Relaxed structures: Sn2Si4C3Ge3

One point defect at a time was put into Sn2Si4C3Ge3: C vacancy (site 2 of 3); Sn-on-Ge antisite (site 2 of 3). The perfect cell has 36 atoms. Its lattice was held, and the atoms relaxed.

Sn2Si4C3Ge3 (P3m1), relaxed in PBEsol (VASP):
{"group": "P3m1", "cell": {"a": 3.644, "c": 18.15}, "sites": [["C", "1b", "1/3", "2/3", 0.3804], ["C", "1b", "1/3", "2/3", 0.8791], ["C", "1c", "2/3", "1/3", 0.0405], ["Ge", "1a", 0, 0, 0.1963], ["Ge", "1a", 0, 0, 0.5387], ["Ge", "1c", "2/3", "1/3", 0.7203], ["Si", "1a", 0, 0, 0.6689], ["Si", "1b", "1/3", "2/3", 0.485], ["Si", "1c", "2/3", "1/3", 0.1444], ["Si", "1c", "2/3", "1/3", 0.8511], ["Sn", "1a", 0, 0, 0.3402], ["Sn", "1b", "1/3", "2/3", 0.0013]]}

A neutral C vacancy (site 2 of 3) in Sn2Si4C3Ge3 (P3m1), 36-atom cell, relaxed in PBEsol (VASP):
{"group": "P31m", "cell": {"a": 6.311, "c": 18.15}, "sites": [["C", "1a", 0, 0, 0.1211], ["C", "2b", "1/3", "2/3", 0.12], ["C", "2b", "1/3", "2/3", 0.616], ["C", "3c", 0, 0.6666, 0.9572], ["Ge", "3c", 0, 0.2981, 0.4658], ["Ge", "3c", 0, 0.3328, 0.7987], ["Ge", "3c", 0, 0.664, 0.2807], ["Si", "1a", 0, 0, 0.5595], ["Si", "2b", "1/3", "2/3", 0.5126], ["Si", "3c", 0, 0.3282, 0.3337], ["Si", "3c", 0, 0.6647, 0.149], ["Si", "3c", 0, 0.667, 0.8529], ["Sn", "1a", 0, 0, 0.9974], ["Sn", "2b", "1/3", "2/3", 0.9972], ["Sn", "3c", 0, 0.3351, 0.6525]]}

A neutral Sn-on-Ge antisite (site 2 of 3) in Sn2Si4C3Ge3 (P3m1), 36-atom cell, relaxed in PBEsol (VASP):
{"group": "P31m", "cell": {"a": 6.311, "c": 18.15}, "sites": [["C", "3c", 0, 0.336, 0.9627], ["C", "3c", 0, 0.6631, 0.6171], ["C", "3c", 0, 0.668, 0.1227], ["Ge", "1a", 0, 0, 0.4608], ["Ge", "2b", "1/3", "2/3", 0.4591], ["Ge", "2b", "1/3", "2/3", 0.8036], ["Ge", "3c", 0, 0.3327, 0.2795], ["Si", "1a", 0, 0, 0.3309], ["Si", "2b", "1/3", "2/3", 0.3298], ["Si", "3c", 0, 0.332, 0.1495], ["Si", "3c", 0, 0.3483, 0.8597], ["Si", "3c", 0, 0.6641, 0.5126], ["Sn", "1a", 0, 0, 0.6517], ["Sn", "1a", 0, 0, 0.8001], ["Sn", "2b", "1/3", "2/3", 0.6585], ["Sn", "3c", 0, 0.6681, 0.0015]]}
